Relaxed structures: AuAg3

One point defect at a time was put into AuAg3: Ag vacancy (next to 9 Ag and 3 Au); Au-on-Ag antisite (next to 12 Ag); Au vacancy. The perfect cell has 36 atoms. Its lattice was held, and the atoms relaxed.

AuAg3 (P-6m2), relaxed in PBEsol (Quantum ESPRESSO):
{"group": "P-6m2", "cell": {"a": 2.855, "c": 9.471}, "sites": [["Ag", "1c", "1/3", "2/3", 0], ["Ag", "2g", 0, 0, 0.2481], ["Au", "1f", "2/3", "1/3", 0.5]]}

A neutral Ag vacancy (next to 9 Ag and 3 Au) in AuAg3 (P-6m2), 36-atom cell, relaxed in PBEsol (Quantum ESPRESSO):
{"group": "P3m1", "cell": {"a": 8.566, "c": 9.471}, "sites": [["Ag", "1a", 0, 0, 0.2485], ["Ag", "1a", 0, 0, 0.7529], ["Ag", "1b", "1/3", "2/3", 0.2476], ["Ag", "1c", "2/3", "1/3", 0.2481], ["Ag", "1c", "2/3", "1/3", 0.7508], ["Ag", "3d", 0.1117, 0.2234, 0.0004], ["Ag", "3d", 0.1126, 0.5563, 0.9983], ["Ag", "3d", 0.4442, 0.2221, 0.9981], ["Ag", "6e", 0.0048, 0.338, 0.7516], ["Ag", "6e", 0.3334, 0.0005, 0.2483], ["Au", "3d", 0.2223, 0.1111, 0.5019], ["Au", "3d", 0.2233, 0.4467, 0.5018], ["Au", "3d", 0.555, 0.11, 0.4999]]}

A neutral Au-on-Ag antisite (next to 12 Ag) in AuAg3 (P-6m2), 36-atom cell, relaxed in PBEsol (Quantum ESPRESSO):
{"group": "P-6m2", "cell": {"a": 8.566, "c": 9.471}, "sites": [["Ag", "1c", "1/3", "2/3", 0], ["Ag", "1e", "2/3", "1/3", 0], ["Ag", "6l", 0.0001, 0.3339, 0], ["Ag", "6n", 0.2224, 0.4448, 0.2484], ["Ag", "6n", 0.2225, 0.1112, 0.2483], ["Ag", "6n", 0.5556, 0.1111, 0.2483], ["Au", "1a", 0, 0, 0], ["Au", "3k", 0.111, 0.5555, 0.5], ["Au", "3k", 0.1112, 0.2223, 0.5], ["Au", "3k", 0.4441, 0.222, 0.5]]}

A neutral Au vacancy in AuAg3 (P-6m2), 36-atom cell, relaxed in PBEsol (Quantum ESPRESSO):
{"group": "P-6m2", "cell": {"a": 8.566, "c": 9.471}, "sites": [["Ag", "3j", 0.2214, 0.1107, 0], ["Ag", "3j", 0.2225, 0.445, 0], ["Ag", "3j", 0.5555, 0.111, 0], ["Ag", "6n", 0.1101, 0.2201, 0.2514], ["Ag", "6n", 0.1108, 0.5554, 0.2498], ["Ag", "6n", 0.4434, 0.2217, 0.2487], ["Au", "1d", "1/3", "2/3", 0.5], ["Au", "1f", "2/3", "1/3", 0.5], ["Au", "6m", 0.3269, 0.0001, 0.5]]}
